Relaxed structures: CuCN2

Films of CuCN2 with (100) faces were cut to different thicknesses. Each has the bulk's composition, and bare surfaces. The in-plane lattice was held at the bulk's, and all atoms relaxed.

CuCN2 (Cmcm), relaxed in r2SCAN (VASP):
{"group": "Cmcm", "cell": {"a": 2.959, "b": 6.264, "c": 9.403}, "sites": [["C", "4c", 0, 0.392, 0.75], ["Cu", "4a", 0, 0, 0], ["N", "8f", 0, 0.3834, 0.6193]]}

CuCN2 (Cmcm), relaxed in PBEsol (VASP):
{"group": "Cmcm", "cell": {"a": 2.934, "b": 6.238, "c": 9.384}, "sites": [["C", "4c", 0, 0.3923, 0.75], ["Cu", "4a", 0, 0, 0], ["N", "8f", 0, 0.3832, 0.6185]]}

The (100) surface of CuCN2 (Cmcm), 4.5 Å film, relaxed in r2SCAN (VASP):
24
Lattice="9.403 0 0 0 6.2634 0 0 0 15.9739" pbc="T T F"
N 1.123 1.662 6.429
C 2.351 1.701 6.43
N 3.578 1.662 6.429
N 5.825 4.602 6.429
C 7.052 4.562 6.43
N 8.28 4.602 6.429
Cu 0 3.132 6.712
Cu 4.702 3.132 6.712
Cu 0 0 7.987
Cu 4.702 0 7.987
N 5.821 1.623 7.987
C 7.052 1.597 7.987
N 8.283 1.623 7.987
N 1.12 4.641 7.987
N 3.582 4.641 7.987
C 2.351 4.666 7.987
Cu 0 3.132 9.262
Cu 4.702 3.132 9.262
N 1.123 1.662 9.545
C 2.351 1.701 9.544
N 3.578 1.662 9.545
N 5.825 4.602 9.545
C 7.052 4.562 9.544
N 8.28 4.602 9.545

The (100) surface of CuCN2 (Cmcm), 4.5 Å film, relaxed in PBEsol (VASP):
24
Lattice="9.3838 0 0 0 6.2375 0 0 0 15.9739" pbc="T T F"
N 1.113 1.658 6.455
C 2.346 1.695 6.456
N 3.579 1.658 6.455
C 7.038 4.542 6.456
N 5.805 4.58 6.455
N 8.271 4.58 6.455
Cu 0 3.119 6.731
Cu 4.692 3.119 6.731
Cu 0 0 7.987
Cu 4.692 0 7.987
N 5.801 1.601 7.987
C 7.038 1.573 7.987
N 8.274 1.601 7.987
N 1.11 4.637 7.987
N 3.582 4.637 7.987
C 2.346 4.664 7.987
Cu 0 3.119 9.243
Cu 4.692 3.119 9.243
N 1.113 1.658 9.519
C 2.346 1.695 9.518
N 3.579 1.658 9.519
C 7.038 4.542 9.518
N 5.805 4.58 9.519
N 8.271 4.58 9.519

The (100) surface of CuCN2 (Cmcm), 5.9 Å film, relaxed in r2SCAN (VASP):
32
Lattice="9.403 0 0 0 6.2634 0 0 0 17.4609" pbc="T T F"
N 1.126 1.566 6.447
N 3.576 1.566 6.447
N 5.827 4.698 6.447
N 8.277 4.698 6.447
C 2.351 1.566 6.495
C 7.052 4.698 6.495
Cu 0 0 7.012
Cu 4.702 0 7.012
Cu 0 3.132 7.012
Cu 4.702 3.132 7.012
N 5.828 1.566 7.52
C 7.052 1.566 7.474
N 8.277 1.566 7.52
N 1.127 4.698 7.52
C 2.351 4.698 7.474
N 3.575 4.698 7.52
N 1.127 1.566 9.94
N 3.575 1.566 9.94
N 5.828 4.698 9.94
N 8.277 4.698 9.94
C 2.351 1.566 9.986
C 7.052 4.698 9.986
Cu 0 0 10.449
Cu 4.702 0 10.449
Cu 0 3.132 10.449
Cu 4.702 3.132 10.449
N 5.827 1.566 11.013
C 7.052 1.566 10.966
N 8.277 1.566 11.013
N 1.126 4.698 11.013
C 2.351 4.698 10.966
N 3.576 4.698 11.013

The (100) surface of CuCN2 (Cmcm), 5.9 Å film, relaxed in PBEsol (VASP):
32
Lattice="9.3838 0 0 0 6.2375 0 0 0 17.4609" pbc="T T F"
N 1.116 1.559 6.383
C 2.346 1.559 6.433
N 3.576 1.559 6.383
N 5.807 4.678 6.383
C 7.038 4.678 6.433
N 8.268 4.678 6.383
Cu 0 0 6.926
Cu 4.692 0 6.926
Cu 0 3.119 6.926
Cu 4.692 3.119 6.926
N 5.808 1.559 7.431
C 7.038 1.559 7.381
N 8.268 1.559 7.431
N 1.116 4.678 7.431
C 2.346 4.678 7.381
N 3.576 4.678 7.431
N 1.116 1.559 10.03
N 3.576 1.559 10.03
N 5.808 4.678 10.03
N 8.268 4.678 10.03
C 2.346 1.559 10.08
C 7.038 4.678 10.08
Cu 0 0 10.535
Cu 4.692 0 10.535
Cu 0 3.119 10.535
Cu 4.692 3.119 10.535
C 7.038 1.559 11.028
C 2.346 4.678 11.028
N 5.807 1.559 11.078
N 8.268 1.559 11.078
N 1.116 4.678 11.078
N 3.576 4.678 11.078

The (100) surface of CuCN2 (Cmcm), 7.4 Å film, relaxed in r2SCAN (VASP):
40
Lattice="9.403 0 0 0 6.2634 0 0 0 18.9478" pbc="T T F"
N 1.113 1.483 6.543
N 3.589 1.483 6.543
N 5.814 4.781 6.543
N 8.29 4.781 6.543
C 2.351 1.499 6.551
C 7.052 4.765 6.551
Cu 0 3.132 6.748
Cu 4.702 3.132 6.748
Cu 0 0 7.925
Cu 4.702 0 7.925
N 5.824 2.123 8.074
N 8.28 2.123 8.074
C 7.052 2.162 8.073
N 1.123 4.14 8.074
C 2.351 4.102 8.073
N 3.579 4.14 8.074
N 1.118 0.806 9.474
C 2.351 0.756 9.474
N 3.584 0.806 9.474
Cu 0 3.132 9.474
Cu 4.702 3.132 9.474
N 5.819 5.457 9.474
C 7.052 5.508 9.474
N 8.285 5.457 9.474
N 5.824 2.123 10.874
N 8.28 2.123 10.874
C 7.052 2.162 10.875
N 1.123 4.14 10.874
C 2.351 4.102 10.875
N 3.579 4.14 10.874
Cu 0 0 11.023
Cu 4.702 0 11.023
Cu 0 3.132 12.2
Cu 4.702 3.132 12.2
N 1.113 1.483 12.404
C 2.351 1.499 12.397
N 3.589 1.483 12.404
N 5.814 4.781 12.404
C 7.052 4.765 12.397
N 8.29 4.781 12.404

The (100) surface of CuCN2 (Cmcm), 7.4 Å film, relaxed in PBEsol (VASP):
40
Lattice="9.3838 0 0 0 6.2375 0 0 0 18.9478" pbc="T T F"
N 1.103 1.477 6.597
C 2.346 1.493 6.606
N 3.589 1.477 6.597
C 7.038 4.745 6.606
N 5.794 4.76 6.597
N 8.281 4.76 6.597
Cu 0 3.119 6.809
Cu 4.692 3.119 6.809
Cu 0 0 7.938
Cu 4.692 0 7.938
N 5.804 2.089 8.095
C 7.038 2.13 8.096
N 8.271 2.089 8.095
N 1.112 4.149 8.095
C 2.346 4.107 8.096
N 3.58 4.149 8.095
N 1.107 0.807 9.474
C 2.346 0.756 9.474
N 3.585 0.807 9.474
Cu 0 3.119 9.474
Cu 4.692 3.119 9.474
N 5.799 5.431 9.474
N 8.276 5.431 9.474
C 7.038 5.481 9.474
N 5.804 2.089 10.852
C 7.038 2.13 10.852
N 8.271 2.089 10.852
N 1.112 4.149 10.852
C 2.346 4.107 10.852
N 3.58 4.149 10.852
Cu 0 0 11.01
Cu 4.692 0 11.01
Cu 0 3.119 12.138
Cu 4.692 3.119 12.138
C 2.346 1.493 12.342
C 7.038 4.745 12.342
N 1.103 1.477 12.351
N 3.589 1.477 12.351
N 5.794 4.76 12.351
N 8.281 4.76 12.351
